Relaxed structures: La2MnNiO6

In La2MnNiO6, every Ni atom was replaced by V, Fe or Co. Each began in the structure of La2MnNiO6, and the atoms and the lattice relaxed within its symmetry.

La2MnNiO6 (Fm-3m), spin-polarized, unstable to distortion according to a learned potential, relaxed in PBE (Quantum ESPRESSO):
{"group": "Fm-3m", "cell": {"a": 7.744}, "sites": [["La", "8c", 0.25, 0.25, 0.25], ["Mn", "4b", 0, 0, 0.5], ["Ni", "4a", 0, 0, 0], ["O", "24e", 0, 0, 0.2548]]}

La2MnCoO6 (Fm-3m), spin-polarized, unstable to distortion according to a learned potential, relaxed in PBE (Quantum ESPRESSO):
{"group": "Fm-3m", "cell": {"a": 7.753}, "sites": [["Co", "4a", 0, 0, 0], ["La", "8c", 0.25, 0.25, 0.25], ["Mn", "4b", 0, 0, 0.5], ["O", "24e", 0, 0, 0.2545]]}
